Trigonal Sc4IrCoPd2 from first principles

Sc4IrCoPd2 was derived from Sc4IrCoNi2 (R-3m) by replacing Ni by Pd.

Structure relaxed by PBEsol in the program Quantum ESPRESSO. Relaxed separately: the machine-learned potential MACE-MPA-0.

Computing times, on virtual CPUs of a shared Intel Xeon server
Method | k-points | One run
PBEsol (Quantum ESPRESSO) | 9×9×9 | 3.1 min on 8 CPUs
MACE-MPA-0 | n/a | under 1 s on 1 CPU
PBEsol+DMFT (w2dynamics) | 10×10×10 | not given
One run is the wall time to compute the 8-atom cell from scratch, at fixed geometry with those k-points, plus any analysis of its bands, orbitals and charges, which differs between methods. DMFT's k-points and times are for primitive cells, which can have fewer atoms, and one run covers its bands and all the iterations of its loop.

The properties listed below are for a state with no moment on Co. The density of states is a broadened average over interpolated bands, and can be 20% or more from the value at the Fermi level itself.

The crystal is trigonal (R-3m). Its primitive cell in POSCAR format:
Sc4IrCoPd2
1.0
2.2627 3.9192 0
-2.2627 3.9192 0
0 -2.6128 7.387
Sc Co Pd Ir
4 1 2 1
Direct
0.1237 0.1237 0.371
0.8763 0.8763 0.629
0.3738 0.3738 0.1213
0.6262 0.6262 0.8787
0 0 0
0.2502 0.2502 0.7505
0.7498 0.7498 0.2495
0.5 0.5 0.5

Property | PBEsol | MACE-MPA-0
Formation energy (eV/atom) | −0.783 | −0.796
Volume per atom (Å³) | 16.38 | 16.99
Bulk modulus (GPa) | n/a | 122
Density of states at E_F (states/eV per atom) | 0.57 | n/a

It has no band gap in PBEsol. Dynamical mean-field theory (PBEsol+DMFT in w2dynamics; U = 7.3 eV and J = 0.88 eV on Co d; U = 5.1 eV and J = 0.7 eV on Pd d) describes the paramagnet at 600 K. Such results depend on U and J. The paramagnet is a Fermi liquid. It has a mass enhancement of 1.1 and no large unscreened d moment.

At 0 K, MACE-MPA-0 finds no imaginary vibration in a supercell of 64 atoms.